RuPtGaAl (F-43m)

RuPtGaAl was modelled from RuPtZnAl (F-43m) by replacing Zn by Ga.

How was it computed?
We optimised the atoms and lattice with plane-wave r2SCAN in our DFT code, keeping the symmetry. For comparison we relaxed it with the hybrid HSE06 (our DFT code).

Computing times, on virtual CPUs of a shared AMD EPYC server
Method | k-points | One run
r2SCAN (our DFT code) | 11×11×11 | 23 s on 1 CPU
revTPSS (VASP) | 11×11×11 | not given
HSE06 (our DFT code) | 9×9×9 | 25 s on 4 CPUs
HISS (our DFT code) | 9×9×9 | 25 s on 4 CPUs
PBEsol+DMFT (w2dynamics) | 18×18×18 | not given
One run is the wall time to compute the 4-atom cell from scratch, at fixed geometry with those k-points, plus any analysis of its bands, orbitals and charges, which differs between methods. DMFT's k-points and times are for primitive cells, which can have fewer atoms, and one run covers its bands and all the iterations of its loop.

The plasma energy is the unscreened one, from the bands' slopes on the Fermi surface, which was sampled on a fine grid of its own, and not on the k-mesh. It is not the plasmon's energy, which is shifted by transitions between bands. Among metals that have been measured, Drude fits to optical data mostly come within 10% of such values for simple and noble metals. They are up to about 40% lower for transition metals and their compounds, and lower still for strongly correlated ones. Spin-orbit coupling can matter with Pt: in tests on metals with 5d elements, it lowered the plasma energy by 5% typically and 17% at most. The resistivity is only the part that phonons cause in a perfect, ordered crystal, by the Boltzmann equation with harmonic phonons and no thermal expansion. ABINIT's is scaled to our DFT code's PBEsol plasma energy. In tests, half of 74 compounds measured 1.1 to 2 times r2SCAN's value, or 1.2 to 2.1 times PBEsol's, in part from their defects. A quarter measured more, carbides often several times as much, and a few about a third less than was computed. Spin-orbit coupling is left out, and can matter with Pt: in tests with Ta, W, Re, Ir and Pt, leaving it out put the resistivity 4 to 36% low. HSE06 tends to make a metal's bands too wide and its moments too large, so a GGA is often nearer to measurement.

Where are the atoms?
The crystal is cubic (F-43m). Its primitive cell in POSCAR format:
RuPtGaAl
1.0
0 3.0181 3.0181
3.0181 0 3.0181
3.0181 3.0181 0
Al Ga Ru Pt
1 1 1 1
Direct
0.25 0.25 0.25
0.75 0.75 0.75
0 0 0
0.5 0.5 0.5

What is known of its stability?
At 0 K, r2SCAN finds no imaginary vibration in a supercell of 256 atoms.

What does the calculation predict?
Property | r2SCAN | HSE06
Formation energy (eV/atom) | −0.716 | −0.866
Volume per atom (Å³) | 13.75 | 13.67
Resistivity from phonons at 300 K (mean over directions), in μΩ cm | 9.56 | n/a
Drude plasma energy (mean over directions), in eV | 4.58 | n/a

It has no band gap in r2SCAN. It has none in HSE06 or HISS either. Local-orbital vdW-DF in the program SIESTA disagrees on the volume per atom, giving 14.89 Å³. Dynamical mean-field theory (PBEsol+DMFT in w2dynamics; U = 4.7 eV and J = 0.62 eV on Ru d) describes the paramagnet at 600 K. Such results depend on U and J. The paramagnet is a Fermi liquid. It has a mass enhancement of 1.1 and no large unscreened d moment.